Relaxed structures: MgRuP2

Hydrostatic pressure was applied to MgRuP2. The atoms and the lattice relaxed at each pressure.

MgRuP2 (R3m), at 1 GPa, relaxed in PBE (Quantum ESPRESSO):
{"group": "R3m", "cell": {"a": 3.809, "c": 19.651}, "sites": [["Mg", "3a", 0, 0, 0.5061], ["P", "3a", 0, 0, 0.1102], ["P", "3a", 0, 0, 0.6374], ["Ru", "3a", 0, 0, 0.9963]]}

MgRuP2 (R3m), at 2 GPa, relaxed in PBE (Quantum ESPRESSO):
{"group": "R3m", "cell": {"a": 3.795, "c": 19.574}, "sites": [["Mg", "3a", 0, 0, 0.5064], ["P", "3a", 0, 0, 0.1103], ["P", "3a", 0, 0, 0.6372], ["Ru", "3a", 0, 0, 0.9962]]}

MgRuP2 (R3m), at 3 GPa, relaxed in PBE (Quantum ESPRESSO):
{"group": "R3m", "cell": {"a": 3.781, "c": 19.499}, "sites": [["Mg", "3a", 0, 0, 0.5066], ["P", "3a", 0, 0, 0.1104], ["P", "3a", 0, 0, 0.6371], ["Ru", "3a", 0, 0, 0.996]]}

MgRuP2 (R3m), at 4 GPa, relaxed in PBE (Quantum ESPRESSO):
{"group": "R3m", "cell": {"a": 3.769, "c": 19.43}, "sites": [["Mg", "3a", 0, 0, 0.4932], ["P", "3a", 0, 0, 0.363], ["P", "3a", 0, 0, 0.8895], ["Ru", "3a", 0, 0, 0.0042]]}
